Relaxed structures: ZnFeP2O7

In ZnFeP2O7, every Fe atom was replaced by Cr, Mn, Co or Cu. Each began in the structure of ZnFeP2O7, and the atoms and the lattice relaxed within its symmetry.

ZnFeP2O7 (P1), spin-polarized, relaxed in PBEsol (doubtful):
11
Lattice="4.5572 -0.0394 -0.1251 -0.8847 5.0106 0.031 -0.8945 -1.3612 5.4417" pbc="T T T"
O 2.888 1.78 0.339
P 3.781 0.728 1.02
Fe 1.57 2.894 1.522
O 2.961 -0.29 1.792
O 0.309 1.416 2.021
O 2.468 2.174 3.342
O -0.183 3.9 3.535
Zn 1.186 0.729 3.856
P -0.996 2.882 4.315
O -0.108 1.827 4.999
O -0.881 -1.352 5.44

ZnFeP2O7 (P1), spin-polarized, relaxed in HISS:
11
Lattice="4.5584 -0.0255 -0.1056 -0.8697 5.0392 0.0138 -0.8774 -1.3869 5.3812" pbc="T T T"
O -0.852 5.016 0.034
O 2.925 1.775 0.333
P 3.791 0.739 1.022
Fe 1.562 2.931 1.519
O 2.966 -0.252 1.784
O 0.308 1.405 1.984
O 2.497 2.205 3.323
O -0.18 3.91 3.499
Zn 1.226 0.716 3.797
P -0.973 2.886 4.257
O -0.083 1.845 4.91

ZnCrP2O7 (P1), spin-polarized, relaxed in PBEsol (doubtful):
11
Lattice="4.5985 -0.0472 -0.2047 -0.8985 5.171 0.1127 -1 -1.3317 5.2912" pbc="T T T"
O 3.02 1.788 0.161
O -0.804 5.095 0.187
P 3.817 0.727 0.895
Cr 1.385 3.094 1.581
O 2.961 -0.248 1.673
O 0.285 1.452 1.995
O 2.389 2.369 3.206
O -0.263 4.063 3.495
Zn 1.108 0.786 3.737
P -1.089 3.05 4.262
O -0.209 1.956 4.915

ZnCrP2O7 (P1), spin-polarized, relaxed in HISS:
11
Lattice="4.5758 -0.0304 -0.1455 -0.8751 5.1892 0.0779 -0.9348 -1.3637 5.2282" pbc="T T T"
O 3.036 1.767 0.172
O -0.798 5.067 0.181
P 3.811 0.744 0.944
Cr 1.385 3.137 1.584
O 2.942 -0.191 1.725
O 0.299 1.444 1.952
O 2.447 2.385 3.206
O -0.227 4.058 3.444
Zn 1.204 0.76 3.668
P -1.02 3.028 4.19
O -0.126 1.966 4.816

MnZnP2O7 (C2), spin-polarized, relaxed in PBEsol:
{"group": "C2", "cell": {"a": 6.566, "b": 8.392, "c": 4.521, "beta": 103.31}, "sites": [["Mn", "2a", 0, 0.3029, 0], ["O", "2b", 0, 0.0296, 0.5], ["O", "4c", 0.1217, 0.4957, 0.2876], ["O", "4c", 0.2114, 0.8458, 0.2294], ["O", "4c", 0.238, 0.1485, 0.2154], ["P", "4c", 0.2171, 0.001, 0.4076], ["Zn", "2a", 0, 0.6857, 0]]}

MnZnP2O7 (C2), spin-polarized, relaxed in r2SCAN:
{"group": "C2", "cell": {"a": 6.576, "b": 8.406, "c": 4.519, "beta": 103.2}, "sites": [["Mn", "2b", 0, 0.3028, 0.5], ["O", "2a", 0, 0.0308, 0], ["O", "4c", 0.1242, 0.496, 0.7891], ["O", "4c", 0.2093, 0.8468, 0.7315], ["O", "4c", 0.2386, 0.1467, 0.7161], ["P", "4c", 0.216, 0.0011, 0.9083], ["Zn", "2b", 0, 0.6852, 0.5]]}

MnZnP2O7 (C2), spin-polarized, relaxed in HISS:
{"group": "C2", "cell": {"a": 6.55, "b": 8.406, "c": 4.52, "beta": 103.25}, "sites": [["Mn", "2b", 0, 0.3046, 0.5], ["O", "2a", 0, 0.0261, 0], ["O", "4c", 0.1248, 0.4974, 0.7917], ["O", "4c", 0.2097, 0.8479, 0.7325], ["O", "4c", 0.2363, 0.1453, 0.7167], ["P", "4c", 0.2155, 0.0011, 0.9083], ["Zn", "2b", 0, 0.6857, 0.5]]}

ZnCoP2O7 (P1), spin-polarized, relaxed in PBEsol (doubtful):
11
Lattice="4.5588 -0.0445 -0.1409 -0.8911 4.977 0.0295 -0.9122 -1.3556 5.4347" pbc="T T T"
O 2.857 1.79 0.358
P 3.775 0.716 0.985
Co 1.592 2.801 1.568
O 2.997 -0.345 1.723
O 0.29 1.403 2.024
O 2.453 2.138 3.325
O -0.16 3.848 3.505
Zn 1.129 0.727 3.879
P -1.007 2.869 4.304
O -0.162 1.813 5.031
O -0.898 -1.232 5.349

ZnCoP2O7 (P1), spin-polarized, relaxed in r2SCAN:
11
Lattice="4.5075 0.0026 -0.0456 -0.8283 5.0966 0.0135 -0.8101 -1.3974 5.2008" pbc="T T T"
O 2.849 1.859 0.409
P 3.75 0.797 1.043
Co 1.482 3.009 1.625
O 2.968 -0.262 1.77
O 0.33 1.392 1.98
O 2.518 2.244 3.25
O 0.021 3.85 3.257
Zn 1.28 0.661 3.709
P -0.861 2.909 4.08
O -0.045 1.872 4.84
O -0.759 -1.22 5.079

ZnCoP2O7 (P1), spin-polarized, relaxed in HISS:
11
Lattice="4.5533 -0.0236 -0.1199 -0.8669 5.0193 0.02 -0.8953 -1.3783 5.348" pbc="T T T"
O 2.894 1.797 0.345
P 3.778 0.741 0.988
Co 1.576 2.874 1.563
O 2.979 -0.287 1.711
O 0.288 1.396 1.987
O 2.483 2.193 3.291
O -0.143 3.863 3.452
Zn 1.178 0.712 3.797
P -0.976 2.882 4.231
O -0.127 1.838 4.926
O -0.869 -1.301 5.297

ZnCuP2O7 (P1), spin-polarized, relaxed in r2SCAN:
11
Lattice="4.5675 -0.0769 -0.1728 -0.9237 5.0944 0.1044 -0.9521 -1.3024 5.2172" pbc="T T T"
O 0.06 -0.003 0.003
O 2.933 1.745 0.236
P 3.78 0.701 0.917
Cu 1.362 3.035 1.58
O 2.972 -0.304 1.701
O 0.285 1.449 1.968
O 2.408 2.281 3.157
O -0.212 3.977 3.414
Zn 1.143 0.763 3.697
P -1.064 3.003 4.188
O -0.209 1.929 4.882

ZnCuP2O7 (P1), spin-polarized, relaxed in HISS:
11
Lattice="4.5858 -0.0679 -0.1914 -0.9191 5.045 0.0993 -0.9788 -1.3016 5.2434" pbc="T T T"
O 2.941 1.733 0.242
P 3.804 0.696 0.896
O 3.02 -0.33 1.644
Cu 1.391 2.976 1.568
O 0.278 1.429 1.964
O 2.407 2.259 3.172
O -0.236 3.935 3.448
Zn 1.109 0.769 3.73
P -1.089 2.971 4.21
O -0.244 1.908 4.904
O -0.919 -1.27 5.222
